Relaxed structures: ZnGa2O4

The amount of Au in ZnGa2O4 was varied, by putting it in place of one Ga atom in cells of 28 and 14 atoms. In each cell the atoms and the lattice relaxed.

ZnGa2O4 (Fd-3m), relaxed in TM (VASP):
{"group": "Fd-3m", "origin": 2, "cell": {"a": 8.383}, "sites": [["Ga", "16d", 0, 0, 0.5], ["O", "32e", 0.0114, 0.0114, 0.7386], ["Zn", "8a", 0.125, 0.125, 0.125]]}

Au substituting for Ga in ZnGa2O4 (Fd-3m), 12.5% Au, spin-polarized, relaxed in r2SCAN (VASP):
{"group": "P2/m", "cell": {"a": 5.99, "b": 5.93, "c": 8.425, "beta": 90.94}, "sites": [["Au", "1d", 0.5, 0, 0], ["Ga", "1a", 0, 0, 0], ["Ga", "1f", 0, 0.5, 0.5], ["Ga", "1h", 0.5, 0.5, 0.5], ["Ga", "4o", 0.2415, 0.2513, 0.2545], ["O", "2m", 0.0159, 0, 0.2394], ["O", "2m", 0.4611, 0, 0.2589], ["O", "2n", 0.0181, 0.5, 0.2659], ["O", "2n", 0.4728, 0.5, 0.2623], ["O", "4o", 0.2292, 0.2405, 0.0188], ["O", "4o", 0.2487, 0.2758, 0.49], ["Zn", "2m", 0.2504, 0, 0.6226], ["Zn", "2n", 0.2541, 0.5, 0.8708]]}

Au substituting for Ga in ZnGa2O4 (Fd-3m), 12.5% Au, spin-polarized, relaxed in PBEsol (Quantum ESPRESSO) (doubtful):
{"group": "P2/m", "cell": {"a": 5.977, "b": 5.928, "c": 8.425, "beta": 90.82}, "sites": [["Au", "1d", 0.5, 0, 0], ["Ga", "1a", 0, 0, 0], ["Ga", "1f", 0, 0.5, 0.5], ["Ga", "1h", 0.5, 0.5, 0.5], ["Ga", "4o", 0.2422, 0.2512, 0.2544], ["O", "2m", 0.0162, 0, 0.2398], ["O", "2m", 0.4626, 0, 0.2587], ["O", "2n", 0.0183, 0.5, 0.266], ["O", "2n", 0.474, 0.5, 0.2617], ["O", "4o", 0.2291, 0.2402, 0.0177], ["O", "4o", 0.249, 0.2752, 0.4902], ["Zn", "2m", 0.2497, 0, 0.6221], ["Zn", "2n", 0.2527, 0.5, 0.8708]]}

Au substituting for Ga in ZnGa2O4 (Fd-3m), 12.5% Au, spin-polarized, relaxed in LDA (SIESTA) (doubtful):
{"group": "P2/m", "cell": {"a": 5.932, "b": 5.888, "c": 8.371, "beta": 90.79}, "sites": [["Au", "1d", 0.5, 0, 0], ["Ga", "1a", 0, 0, 0], ["Ga", "1f", 0, 0.5, 0.5], ["Ga", "1h", 0.5, 0.5, 0.5], ["Ga", "4o", 0.2422, 0.2512, 0.2543], ["O", "2m", 0.0157, 0, 0.2398], ["O", "2m", 0.463, 0, 0.2597], ["O", "2n", 0.0177, 0.5, 0.2659], ["O", "2n", 0.4742, 0.5, 0.2615], ["O", "4o", 0.2288, 0.2413, 0.0175], ["O", "4o", 0.2489, 0.2749, 0.4904], ["Zn", "2m", 0.2494, 0, 0.6217], ["Zn", "2n", 0.2527, 0.5, 0.8703]]}

Au substituting for Ga in ZnGa2O4 (Fd-3m), 25% Au, relaxed in r2SCAN (VASP):
{"group": "C2/m", "cell": {"a": 10.221, "b": 6.004, "c": 6.203, "beta": 125.9}, "sites": [["Au", "2a", 0, 0, 0], ["Ga", "2c", 0, 0, 0.5], ["Ga", "4f", 0.25, 0.25, 0.5], ["O", "4i", 0.2418, 0, 0.272], ["O", "4i", 0.2455, 0, 0.7201], ["O", "8j", 0.0152, 0.2389, 0.2953], ["Zn", "4i", 0.1263, 0.5, 0.8791]]}

Au substituting for Ga in ZnGa2O4 (Fd-3m), 25% Au, relaxed in PBEsol (Quantum ESPRESSO):
{"group": "C2/m", "cell": {"a": 10.228, "b": 5.997, "c": 6.164, "beta": 125.71}, "sites": [["Au", "2a", 0, 0, 0], ["Ga", "2c", 0, 0, 0.5], ["Ga", "4f", 0.25, 0.25, 0.5], ["O", "4i", 0.2431, 0, 0.2727], ["O", "4i", 0.2446, 0, 0.7207], ["O", "8j", 0.0151, 0.2391, 0.2931], ["Zn", "4i", 0.1264, 0.5, 0.8793]]}

Au substituting for Ga in ZnGa2O4 (Fd-3m), 25% Au, relaxed in LDA (SIESTA):
{"group": "C2/m", "cell": {"a": 10.174, "b": 5.948, "c": 6.091, "beta": 125.4}, "sites": [["Au", "2a", 0, 0, 0], ["Ga", "2c", 0, 0, 0.5], ["Ga", "4f", 0.25, 0.25, 0.5], ["O", "4i", 0.2439, 0, 0.7213], ["O", "4i", 0.2462, 0, 0.2763], ["O", "8j", 0.0151, 0.2395, 0.2917], ["Zn", "4i", 0.1267, 0.5, 0.8793]]}
